Relaxed structures: H2NiO2

In H2NiO2, one Ni atom in 9 was replaced by Cr, Fe or Cu. All runs used one cell of 45 atoms, in which the atoms and the lattice relaxed.

Cr substituting for Ni in H2NiO2 (P-3m1), 1 in 9, spin-polarized, relaxed in rev-vdW-DF2 (VASP):
{"group": "R-3m", "cell": {"a": 9.464, "c": 13.375}, "sites": [["Cr", "3a", 0, 0, 0], ["H", "18h", 0.0973, 0.5487, 0.8504], ["H", "18h", 0.1037, 0.2074, 0.8508], ["H", "18h", 0.1084, 0.2169, 0.5212], ["Ni", "6c", 0, 0, 0.3292], ["Ni", "18f", 0, 0.3346, 0], ["O", "18h", 0.1056, 0.2113, 0.9243], ["O", "18h", 0.1086, 0.5543, 0.9234], ["O", "18h", 0.1109, 0.2218, 0.5944]]}

Fe substituting for Ni in H2NiO2 (P-3m1), 1 in 9, spin-polarized, relaxed in rev-vdW-DF2 (VASP):
{"group": "R-3m", "cell": {"a": 9.469, "c": 13.349}, "sites": [["Fe", "3a", 0, 0, 0], ["H", "18h", 0.1072, 0.5536, 0.5176], ["H", "18h", 0.1108, 0.2216, 0.1856], ["H", "18h", 0.1109, 0.2218, 0.5185], ["Ni", "6c", 0, 0, 0.3337], ["Ni", "18f", 0, 0.335, 0], ["O", "18h", 0.108, 0.554, 0.591], ["O", "18h", 0.1108, 0.2216, 0.259], ["O", "18h", 0.1111, 0.2222, 0.5919]]}

Cu substituting for Ni in H2NiO2 (P-3m1), 1 in 9, spin-polarized, relaxed in rev-vdW-DF2 (VASP):
{"group": "R-3m", "cell": {"a": 9.449, "c": 13.326}, "sites": [["Cu", "3a", 0, 0, 0], ["H", "18h", 0.1048, 0.5524, 0.518], ["H", "18h", 0.1097, 0.2194, 0.1857], ["H", "18h", 0.1104, 0.5552, 0.1845], ["Ni", "6c", 0, 0, 0.3345], ["Ni", "18f", 0, 0.3342, 0], ["O", "18h", 0.1059, 0.553, 0.5916], ["O", "18h", 0.1108, 0.2217, 0.2593], ["O", "18h", 0.1111, 0.5556, 0.258]]}

Cu substituting for Ni in H2NiO2 (P-3m1), 1 in 9, spin-polarized, relaxed in r2SCAN+rVV10 (VASP):
{"group": "R-3m", "cell": {"a": 9.355, "c": 13.239}, "sites": [["Cu", "3a", 0, 0, 0], ["H", "18h", 0.1095, 0.5548, 0.5169], ["H", "18h", 0.111, 0.2221, 0.1844], ["H", "18h", 0.111, 0.5555, 0.1842], ["Ni", "6c", 0, 0, 0.3335], ["Ni", "18f", 0, 0.3336, 0], ["O", "18h", 0.1084, 0.5542, 0.5901], ["O", "18h", 0.1111, 0.2221, 0.2575], ["O", "18h", 0.1111, 0.5556, 0.2573]]}
